Orthorhombic NiPdIn2 from first principles

NiPdIn2 was derived from NiIn (Pm-3m) by making a 2 + 2 superlattice of Ni and Pd (110) planes.

The DFT code relaxed the cell in r2SCAN, with the DFT code's soft PAW datasets, plane waves to 500 eV, Gaussian smearing of 0.1 eV. A copy was also relaxed with the hybrid HSE06 and the machine-learned potential SevenNet-l3i5.

Computing times, on virtual CPUs of a shared AMD EPYC server
Method | k-points | One run
r2SCAN | 11×8×4 | 1.7 min on 1 CPU
HSE06 | 10×8×4 | 67 s on 8 CPUs
SevenNet-l3i5 | n/a | under 1 s on 1 CPU
PBEsol+DMFT (w2dynamics) | 12×8×4 | not given
One run is the wall time to compute the 8-atom cell from scratch, at fixed geometry with those k-points, plus any analysis of its bands, orbitals and charges, which differs between methods. DMFT's k-points and times are for primitive cells, which can have fewer atoms, and one run covers its bands and all the iterations of its loop.

The properties listed below are for a state with no moment on Ni. HSE06 tends to make a metal's bands too wide and its moments too large, so a GGA is often nearer to measurement. The density of states is a broadened average over interpolated bands, and can be 20% or more from the value at the Fermi level itself.

Orthorhombic, Pmma (No. 51), with a = 4.540 Å, b = 3.187 Å, c = 9.020 Å
Pd 2e (1/4, 0, 0.376)
Ni 2e (3/4, 0, 0.121)
In 2f (1/4, 1/2, 0.637), 2f (1/4, 1/2, 0.117)

Property | r2SCAN | HSE06 | SevenNet-l3i5
Formation energy (eV/atom) | −0.328 | −0.449 | −0.283
Volume per atom (Å³) | 16.31 | 16.35 | 16.93
Bulk modulus (GPa) | 135 | 131 | n/a
Density of states within 0.4 eV of E_F (states/eV per atom) | 0.40 | 0.30 | n/a
Shear modulus (GPa) | 38 | 40 | n/a
Debye temperature from elasticity (K) | 259 | 264 | n/a

It has no band gap in r2SCAN, and the states at the Fermi level are mainly In p and Ni d. It has none in HSE06 either. Dynamical mean-field theory (PBEsol+DMFT in w2dynamics; U = 8.5 eV and J = 0.93 eV on Ni d) describes the paramagnet at 600 K. Such results depend on U and J. The paramagnet is a Fermi liquid. It has a mass enhancement of 1.1 and no large unscreened d moment.

At 0 K, PBEsol in a DFT program finds no imaginary vibration at the zone centre, though SevenNet-l3i5 finds it unstable, with imaginary vibration at the zone centre (down to 42i cm⁻¹).